Relaxed structures: Ga3PAsSb

In Ga3PAsSb, every Ga atom was replaced by B, Al or In. Each began in the structure of Ga3PAsSb, and the atoms and the lattice relaxed within its symmetry.

Al3PAsSb (Cm), held on the lattice of Ga3PAsSb, relaxed in PBEsol:
{"group": "Cm", "cell": {"a": 13.433, "b": 4.056, "c": 5.725, "beta": 115.21}, "sites": [["Al", "2a", 0.0043, 0, 0.0359], ["Al", "2a", 0.176, 0.5, 0.6526], ["Al", "2a", 0.3197, 0, 0.312], ["As", "2a", 0.3306, 0.5, 0.0808], ["P", "2a", 0.1689, 0, 0.4213], ["Sb", "2a", 0.0005, 0.5, 0.7474]]}
